Relaxed structures: TaTe4

In TaTe4, one Ta atom in 6 was replaced by Al, Zn or Ga. All runs used one cell of 30 atoms, in which the atoms and the lattice relaxed.

TaTe4 (C2/c), relaxed in MS-B86bl (VASP):
{"group": "C2/c", "cell": {"a": 9.311, "b": 9.324, "c": 6.885, "beta": 90.07}, "sites": [["Ta", "4e", 0, 0, 0.25], ["Te", "8f", 0.0911, 0.2298, 0.5001], ["Te", "8f", 0.2295, 0.091, 0.0001]]}

TaTe4 (C2/c), relaxed in MS0 (VASP):
{"group": "C2/c", "cell": {"a": 9.255, "b": 9.268, "c": 6.88, "beta": 90.05}, "sites": [["Ta", "4e", 0, 0, 0.75], ["Te", "8f", 0.0909, 0.2302, 0.5], ["Te", "8f", 0.2298, 0.0908, 0]]}

Al substituting for Ta in TaTe4 (C2/c), 1 in 6, relaxed in PBEsol (our DFT code):
{"group": "C2", "cell": {"a": 16.468, "b": 9.195, "c": 11.545, "beta": 92.78}, "sites": [["Al", "2a", 0, 0.917, 0], ["Ta", "2b", 0, 0.4067, 0.5], ["Ta", "4c", 0.1563, 0.4159, 0.3403], ["Ta", "4c", 0.185, 0.9231, 0.8126], ["Te", "4c", 0.0032, 0.4998, 0.7359], ["Te", "4c", 0.0158, 0.8139, 0.7508], ["Te", "4c", 0.0492, 0.1731, 0.3546], ["Te", "4c", 0.0606, 0.1326, 0.8554], ["Te", "4c", 0.1088, 0.6494, 0.4812], ["Te", "4c", 0.1173, 0.707, 0.9652], ["Te", "4c", 0.1614, 0.3217, 0.5741], ["Te", "4c", 0.164, 0.3353, 0.0964], ["Te", "4c", 0.169, 0.0226, 0.0611], ["Te", "4c", 0.1797, 0.0051, 0.5818], ["Te", "4c", 0.2081, 0.6596, 0.1969], ["Te", "4c", 0.2288, 0.6792, 0.6859]]}

Al substituting for Ta in TaTe4 (C2/c), 1 in 6, relaxed in r2SCAN (our DFT code):
{"group": "C2", "cell": {"a": 16.813, "b": 9.36, "c": 11.809, "beta": 92.79}, "sites": [["Al", "2a", 0, 0.9269, 0], ["Ta", "2b", 0, 0.4036, 0.5], ["Ta", "4c", 0.1565, 0.4141, 0.341], ["Ta", "4c", 0.1851, 0.9243, 0.8116], ["Te", "4c", 0.0011, 0.4977, 0.7315], ["Te", "4c", 0.0161, 0.8064, 0.7512], ["Te", "4c", 0.0486, 0.1757, 0.3523], ["Te", "4c", 0.0613, 0.1284, 0.8563], ["Te", "4c", 0.1099, 0.6411, 0.4824], ["Te", "4c", 0.1121, 0.7172, 0.9606], ["Te", "4c", 0.1603, 0.3182, 0.5708], ["Te", "4c", 0.1664, 0.3377, 0.0983], ["Te", "4c", 0.168, 0.0309, 0.0595], ["Te", "4c", 0.1799, 0.0053, 0.5847], ["Te", "4c", 0.2065, 0.6537, 0.1945], ["Te", "4c", 0.2279, 0.6841, 0.6863]]}

Zn substituting for Ta in TaTe4 (C2/c), 1 in 6, relaxed in PBEsol (our DFT code):
{"group": "C2", "cell": {"a": 16.495, "b": 9.191, "c": 11.603, "beta": 93.37}, "sites": [["Ta", "2b", 0, 0.4094, 0.5], ["Ta", "4c", 0.1553, 0.4158, 0.3403], ["Ta", "4c", 0.1856, 0.9214, 0.8118], ["Te", "4c", 0.0044, 0.5019, 0.735], ["Te", "4c", 0.018, 0.819, 0.757], ["Te", "4c", 0.0485, 0.1737, 0.3593], ["Te", "4c", 0.0603, 0.1353, 0.8472], ["Te", "4c", 0.1093, 0.6506, 0.4794], ["Te", "4c", 0.119, 0.7036, 0.9666], ["Te", "4c", 0.1619, 0.3234, 0.5741], ["Te", "4c", 0.1626, 0.3316, 0.0972], ["Te", "4c", 0.164, 0.0154, 0.0543], ["Te", "4c", 0.1806, 0.0061, 0.5814], ["Te", "4c", 0.2081, 0.658, 0.1964], ["Te", "4c", 0.2296, 0.6792, 0.6843], ["Zn", "2a", 0, 0.9206, 0]]}

Zn substituting for Ta in TaTe4 (C2/c), 1 in 6, relaxed in HSE06 (our DFT code):
{"group": "C2", "cell": {"a": 16.659, "b": 9.277, "c": 11.753, "beta": 93.66}, "sites": [["Ta", "2b", 0, 0.4084, 0.5], ["Ta", "4c", 0.1549, 0.4152, 0.3418], ["Ta", "4c", 0.1848, 0.9226, 0.8121], ["Te", "4c", 0.0035, 0.5035, 0.732], ["Te", "4c", 0.0181, 0.8129, 0.7564], ["Te", "4c", 0.0477, 0.1759, 0.3577], ["Te", "4c", 0.0595, 0.1326, 0.846], ["Te", "4c", 0.1106, 0.6466, 0.4807], ["Te", "4c", 0.1181, 0.7079, 0.9656], ["Te", "4c", 0.1617, 0.3205, 0.5725], ["Te", "4c", 0.1641, 0.0213, 0.0534], ["Te", "4c", 0.1647, 0.3295, 0.0997], ["Te", "4c", 0.1803, 0.0085, 0.5844], ["Te", "4c", 0.2073, 0.654, 0.1936], ["Te", "4c", 0.2276, 0.6839, 0.6828], ["Zn", "2a", 0, 0.9216, 0]]}

Ga substituting for Ta in TaTe4 (C2/c), 1 in 6, relaxed in PBEsol (our DFT code):
{"group": "C2", "cell": {"a": 16.485, "b": 9.192, "c": 11.588, "beta": 93.1}, "sites": [["Ga", "2a", 0, 0.914, 0], ["Ta", "2b", 0, 0.4035, 0.5], ["Ta", "4c", 0.1553, 0.4155, 0.3402], ["Ta", "4c", 0.1857, 0.9259, 0.8107], ["Te", "4c", 0.0051, 0.4959, 0.7349], ["Te", "4c", 0.017, 0.809, 0.7447], ["Te", "4c", 0.0488, 0.1711, 0.3534], ["Te", "4c", 0.0621, 0.1294, 0.857], ["Te", "4c", 0.108, 0.6479, 0.4813], ["Te", "4c", 0.1187, 0.7111, 0.96], ["Te", "4c", 0.162, 0.3205, 0.5731], ["Te", "4c", 0.1637, 0.3395, 0.0962], ["Te", "4c", 0.1748, 0.0295, 0.0609], ["Te", "4c", 0.1804, 0.0053, 0.5803], ["Te", "4c", 0.2055, 0.6609, 0.1979], ["Te", "4c", 0.2296, 0.6799, 0.686]]}

Ga substituting for Ta in TaTe4 (C2/c), 1 in 6, relaxed in r2SCAN (our DFT code):
{"group": "C2", "cell": {"a": 16.837, "b": 9.369, "c": 11.888, "beta": 93.05}, "sites": [["Ga", "2a", 0, 0.9338, 0], ["Ta", "2b", 0, 0.4003, 0.5], ["Ta", "4c", 0.1562, 0.4126, 0.3417], ["Ta", "4c", 0.1854, 0.9266, 0.8091], ["Te", "4c", 0.0018, 0.4935, 0.7294], ["Te", "4c", 0.0167, 0.8016, 0.7465], ["Te", "4c", 0.0482, 0.174, 0.3518], ["Te", "4c", 0.0636, 0.1287, 0.8554], ["Te", "4c", 0.1099, 0.6381, 0.483], ["Te", "4c", 0.1108, 0.7231, 0.9529], ["Te", "4c", 0.1607, 0.3156, 0.57], ["Te", "4c", 0.1665, 0.3417, 0.0988], ["Te", "4c", 0.1724, 0.0369, 0.058], ["Te", "4c", 0.18, 0.0041, 0.5829], ["Te", "4c", 0.2038, 0.6523, 0.1956], ["Te", "4c", 0.2286, 0.6842, 0.6865]]}
